Sb2Ga2BP5 (R3m)

This crystal was derived from In2Ga2BP5 (R3m; itself made from GaP by substitution) by replacing In by Sb.

We optimised the atoms and lattice with plane-wave r2SCAN in VASP, keeping the symmetry. For comparison we relaxed it with PBEsol (VASP) and the machine-learned potential PET-OMat-S.

Computing times, on virtual CPUs of a shared Intel Xeon server
Method | k-points | One run
r2SCAN (VASP) | 9×9×9 | 4.2 min on 8 CPUs
PBEsol (VASP) | 9×9×9 | 2.7 min on 4 CPUs
LAK (VASP) | 9×9×9 | 18 min on 4 CPUs
mTASK (VASP) | 9×9×9 | 8.4 min on 4 CPUs
HSE06 (VASP) | 5×5×5 | 42 min on 16 CPUs
PET-OMat-S | n/a | under 1 s on 1 CPU
One run is the wall time to compute the 10-atom cell from scratch, at fixed geometry with those k-points, plus any analysis of its bands, orbitals and charges, which differs between methods.

A machine-learned potential finds that this structure, once disturbed, distorts and gains at least 79 meV per atom. The formation energy's elemental references include orthorhombic P. The density of states is a broadened average over interpolated bands, and can be 20% or more from the value at the Fermi level itself.

The crystal is trigonal (R3m). Its primitive cell in POSCAR format:
Sb2Ga2BP5
1.0
-3.7012 0 0
1.8506 -3.2053 0
1.8506 1.0684 18.8369
B P Ga Sb
1 5 2 2
Direct
0.9828 0.9914 0.9743
0.9132 0.9566 0.8698
0.1324 0.5662 0.6987
0.2859 0.143 0.4289
0.5043 0.7521 0.2564
0.6691 0.3345 0.0036
0.2173 0.6087 0.826
0.5939 0.797 0.3909
0.4145 0.2073 0.6218
0.7865 0.3932 0.1797

Property | Method and value
Formation energy (eV/atom) | r2SCAN gives 0.096, PBEsol gives 0.133, PET-OMat-S gives 0.105
Volume per atom (Å³) | r2SCAN gives 22.35, PBEsol gives 21.25, PET-OMat-S gives 22.41
Density of states at E_F (states/eV per atom) | r2SCAN gives 0.35, PBEsol gives 0.37

It has no band gap in r2SCAN.

At 0 K, PET-OMat-S finds a vibration that is very soft or unstable. In r2SCAN it is unstable against its elements.